Relaxed structures: BaPAs

In BaPAs, a fraction x of the Ba atoms was replaced by Ca. Every composition used one cell of 12 atoms with 4 of these sites, and the atoms and the lattice relaxed.

BaPAs (P21/m), relaxed in PBEsol (our DFT code):
{"group": "P2_1/m", "cell": {"a": 4.972, "b": 3.843, "c": 8.254, "beta": 98.04}, "sites": [["As", "2e", 0.4686, 0.75, 0.9003], ["Ba", "2e", 0.0671, 0.75, 0.236], ["P", "2e", 0.3888, 0.25, 0.5283]]}

BaPAs (P21/m), relaxed in BEEF-vdW (VASP):
{"group": "P2_1/m", "cell": {"a": 4.992, "b": 3.856, "c": 8.881, "beta": 95.96}, "sites": [["As", "2e", 0.445, 0.75, 0.9089], ["Ba", "2e", 0.0927, 0.75, 0.2422], ["P", "2e", 0.3807, 0.25, 0.524]]}

BaPAs (P21/m), relaxed in HSEsol (our DFT code) (doubtful: it relaxed to a cell whose proportions differ from the given one's by over 8%):
{"group": "P2_1/m", "cell": {"a": 4.925, "b": 3.7, "c": 8.755, "beta": 95.44}, "sites": [["As", "2e", 0.4357, 0.75, 0.9107], ["Ba", "2e", 0.1017, 0.75, 0.2395], ["P", "2e", 0.3732, 0.25, 0.5254]]}

BaPAs (P21/m), relaxed in rev-vdW-DF2 (CP2K):
{"group": "P2_1/m", "cell": {"a": 4.976, "b": 3.946, "c": 8.656, "beta": 97.95}, "sites": [["As", "2e", 0.4709, 0.75, 0.9039], ["Ba", "2e", 0.0674, 0.75, 0.2379], ["P", "2e", 0.385, 0.25, 0.525]]}

Ba3CaP4As4 (Cm), relaxed in BEEF-vdW (VASP):
{"group": "Cm", "cell": {"a": 9.788, "b": 7.576, "c": 9.628, "beta": 114.56}, "sites": [["As", "2a", 0.3838, 0, 0.0869], ["As", "2a", 0.3839, 0.5, 0.0756], ["As", "4b", 0.3575, 0.2409, 0.8976], ["Ba", "2a", 0.0486, 0, 0.7648], ["Ba", "4b", 0.194, 0.2511, 0.2424], ["Ca", "2a", 0.0695, 0.5, 0.7537], ["P", "2a", 0.1975, 0.5, 0.5309], ["P", "2a", 0.2093, 0, 0.5364], ["P", "4b", 0.0521, 0.2478, 0.4859]]}

Ba3CaP4As4 (Cm), relaxed in r2SCAN (our DFT code) (doubtful: it relaxed to a cell whose proportions differ from the given one's by over 8%):
{"group": "Cm", "cell": {"a": 9.687, "b": 7.479, "c": 9.629, "beta": 114.33}, "sites": [["As", "2a", 0.3811, 0, 0.0833], ["As", "2a", 0.3821, 0.5, 0.0726], ["As", "4b", 0.3584, 0.241, 0.8993], ["Ba", "2a", 0.0486, 0, 0.7656], ["Ba", "4b", 0.1933, 0.2512, 0.2415], ["Ca", "2a", 0.0709, 0.5, 0.755], ["P", "2a", 0.1987, 0.5, 0.5304], ["P", "2a", 0.2112, 0, 0.537], ["P", "4b", 0.0519, 0.2477, 0.4872]]}

BaCaP2As2 (P-1), relaxed in BEEF-vdW (VASP):
{"group": "P-1", "cell": {"a": 6.055, "b": 6.116, "c": 9.434, "alpha": 108.8, "beta": 99.35, "gamma": 104.17}, "sites": [["As", "2i", 0.1476, 0.7079, 0.0882], ["As", "2i", 0.3748, 0.7966, 0.8997], ["Ba", "2i", 0.2963, 0.2096, 0.7644], ["Ca", "2i", 0.1797, 0.3213, 0.2459], ["P", "2i", 0.0534, 0.6782, 0.4794], ["P", "2i", 0.4605, 0.8183, 0.5255]]}

BaCaP2As2 (P-1), relaxed in r2SCAN (our DFT code):
{"group": "P-1", "cell": {"a": 5.982, "b": 6.043, "c": 9.413, "alpha": 108.55, "beta": 99.22, "gamma": 104.17}, "sites": [["As", "2i", 0.1467, 0.706, 0.0861], ["As", "2i", 0.3766, 0.7977, 0.9025], ["Ba", "2i", 0.296, 0.2103, 0.7652], ["Ca", "2i", 0.1794, 0.3211, 0.2451], ["P", "2i", 0.0528, 0.6803, 0.4809], ["P", "2i", 0.4617, 0.8166, 0.5249]]}

BaCaP2As2 (P-1), relaxed in HSEsol (our DFT code):
{"group": "P-1", "cell": {"a": 5.917, "b": 5.983, "c": 9.232, "alpha": 108.63, "beta": 98.92, "gamma": 104.8}, "sites": [["As", "2i", 0.149, 0.7069, 0.0876], ["As", "2i", 0.3775, 0.7969, 0.8999], ["Ba", "2i", 0.2963, 0.2115, 0.7669], ["Ca", "2i", 0.1785, 0.3197, 0.2434], ["P", "2i", 0.0501, 0.6826, 0.4815], ["P", "2i", 0.4623, 0.8177, 0.5265]]}

BaCaP2As2 (P-1), relaxed in rev-vdW-DF2 (CP2K):
{"group": "P-1", "cell": {"a": 6.055, "b": 6.119, "c": 9.249, "alpha": 71.12, "beta": 71.27, "gamma": 76.64}, "sites": [["As", "2i", 0.1512, 0.382, 0.9095], ["As", "2i", 0.3705, 0.0975, 0.1055], ["Ba", "2i", 0.2943, 0.553, 0.2332], ["Ca", "2i", 0.1829, 0.9294, 0.7587], ["P", "2i", 0.0545, 0.8008, 0.524], ["P", "2i", 0.4636, 0.7114, 0.4723]]}

BaCa3P4As4 (Cm), relaxed in BEEF-vdW (VASP):
{"group": "Cm", "cell": {"a": 9.325, "b": 7.459, "c": 8.749, "beta": 107.21}, "sites": [["As", "2a", 0.1784, 0.5, 0.1128], ["As", "2a", 0.1846, 0, 0.1174], ["As", "4b", 0.0719, 0.2454, 0.9171], ["Ba", "2a", 0.2798, 0, 0.7627], ["Ca", "2a", 0.2657, 0.5, 0.7493], ["Ca", "4b", 0.4775, 0.2512, 0.2398], ["P", "2a", 0.4451, 0.5, 0.516], ["P", "2a", 0.4542, 0, 0.5058], ["P", "4b", 0.2968, 0.2498, 0.4612]]}

BaCa3P4As4 (Cm), relaxed in r2SCAN (our DFT code):
{"group": "Cm", "cell": {"a": 9.188, "b": 7.346, "c": 8.763, "beta": 107.14}, "sites": [["As", "2a", 0.1764, 0.5, 0.1126], ["As", "2a", 0.1836, 0, 0.1165], ["As", "4b", 0.0747, 0.2457, 0.9204], ["Ba", "2a", 0.2818, 0, 0.764], ["Ca", "2a", 0.2681, 0.5, 0.7493], ["Ca", "4b", 0.4747, 0.2515, 0.2376], ["P", "2a", 0.4471, 0.5, 0.5135], ["P", "2a", 0.4555, 0, 0.5049], ["P", "4b", 0.2943, 0.2498, 0.4616]]}

CaPAs (P21/m), relaxed in PBEsol (our DFT code):
{"group": "P2_1/m", "cell": {"a": 4.477, "b": 3.646, "c": 7.93, "beta": 104.23}, "sites": [["As", "2e", 0.4976, 0.25, 0.1103], ["Ca", "2e", 0.0378, 0.75, 0.2351], ["P", "2e", 0.3679, 0.25, 0.528]]}

CaPAs (P21/m), relaxed in BEEF-vdW (VASP):
{"group": "P2_1/m", "cell": {"a": 4.54, "b": 3.659, "c": 8.448, "beta": 105.03}, "sites": [["As", "2e", 0.4928, 0.25, 0.1031], ["Ca", "2e", 0.0372, 0.75, 0.24], ["P", "2e", 0.3628, 0.25, 0.523]]}

CaPAs (P21/m), relaxed in r2SCAN (our DFT code):
{"group": "P2_1/m", "cell": {"a": 4.468, "b": 3.617, "c": 8.407, "beta": 104.55}, "sites": [["As", "2e", 0.4942, 0.25, 0.1013], ["Ca", "2e", 0.0397, 0.75, 0.2385], ["P", "2e", 0.3583, 0.25, 0.5217]]}

CaPAs (P21/m), relaxed in HSEsol (our DFT code):
{"group": "P2_1/m", "cell": {"a": 4.43, "b": 3.56, "c": 8.294, "beta": 104.38}, "sites": [["As", "2e", 0.4976, 0.25, 0.103], ["Ca", "2e", 0.0426, 0.75, 0.237], ["P", "2e", 0.3541, 0.25, 0.5214]]}

CaPAs (P21/m), relaxed in rev-vdW-DF2 (CP2K):
{"group": "P2_1/m", "cell": {"a": 4.474, "b": 3.68, "c": 8.256, "beta": 104.53}, "sites": [["As", "2e", 0.4967, 0.25, 0.1073], ["Ca", "2e", 0.0401, 0.75, 0.2359], ["P", "2e", 0.3584, 0.25, 0.5243]]}
